Magnetic moments of Na2Cr6O13 (C2/m)

The starting structure is that of K2Ti6O13 (C2/m), with Ti replaced by Cr, and K replaced by Na.

VASP relaxed the atoms and the lattice in PBE+U, with PBE PAW potentials (O, Na_pv, Cr_pv), a 520 eV cutoff, Gaussian smearing of 0.05 eV, U = 3.7 eV on Cr d and 6×6×3 k-points along the computed cell's own vectors. r2SCAN was run once at that geometry, with no U, from the same starting spins. Its potential for Cr has the 3p shell in the core. The spins are collinear and spin–orbit coupling is left out, so no moment has an orbital part. An atom's moment is the part within a sphere round it, so the atoms' moments needn't add up to the cell's. In a test, such moments on V to Ni lay typically 0.2 to 0.4 μB from measured ordered moments. In a test, a search of spin orders like the one below ended with antiparallel spins for three in four known antiferromagnets, and with parallel ones for seven in eight ferromagnets.

Computing times, on virtual CPUs of a shared Intel Xeon server
Method | k-points | Work | Runs | Total CPU time
PBE+U (VASP) | 6×6×3 | 1 cell of 21 atoms, relaxed | 12 | 15 h
r2SCAN (VASP) | 6×6×3 | 1 cell of 21 atoms, fixed geometry | 1 | 96 min
A total includes any relaxation, mostly from another method's geometry, and further runs for band edges, spin states, other properties or references, whose cells and meshes can differ.

In a metal, r2SCAN tends to overstate moments. The PBE+U formation energy is against the pure elements, each relaxed by the same method but with no U on Cr. It includes the fitted corrections of Wang et al. (2021) that the Materials Project uses: −0.687 eV for each O and −1.999 eV for each Cr. In a test on known compounds, such values lay typically 0.05 eV per atom from measured enthalpies, and over 0.18 in one case of ten. It doesn't show whether the crystal is stable against other compounds.

The crystal is monoclinic, C2/m (No. 12), with a = 14.851 Å, b = 3.795 Å, c = 9.062 Å, β = 99.0°. These and the sites are of the conventional cell, and the computed one has 21 atoms.

Element | Site | Position | Spin moment in PBE+U (μB) | Spin moment in r2SCAN (μB)
O | 4i | 0.8340, 0, 0.0868 | −0.24 | −0.18
O | 4i | 0.6460, 0, 0.1241 | −0.13 | −0.08
O | 4i | 0.1287, 0, 0.6174 | −0.04 | −0.02
O | 4i | 0.2960, 0, 0.5731 | −0.08 | −0.06
O | 2a | 0, 0, 0 | −0.27 | −0.19
O | 4i | 0.2388, 0, 0.2443 | −0.08 | −0.04
O | 4i | 0.0709, 0, 0.3002 | −0.21 | −0.18
Na | 4i | 0.4538, 0, 0.2875 | 0.00 | 0.00
Cr | 4i | 0.7690, 0, 0.2261 | 2.04 | 1.89
Cr | 4i | 0.1725, 0, 0.4324 | 2.25 | 2.24
Cr | 4i | 0.1156, 0, 0.1046 | 2.61 | 2.43

Net spin moment of the 21-atom cell: PBE+U gives 12.00 μB, r2SCAN gives 12.00 μB
Formation energy: PBE+U gives −1.970 eV/atom
Volume: PBE+U gives 12.01 Å³ per atom

In PBE+U the state given has parallel spins, and no gap or one of under 0.1 eV. Its spins started with sizes of 4 μB on Cr. The crystal was first relaxed from a start with parallel spins, and two other patterns of signs were then tried at that geometry. The first state is the one given. The nearest other had antiparallel spins that cancel, and lay 100 meV per atom of Cr above it. An order that wasn't tried may lie lower. The relaxation kept the symmetry of the atoms and their starting spins. Any distortions of under 0.02 Å were then averaged out.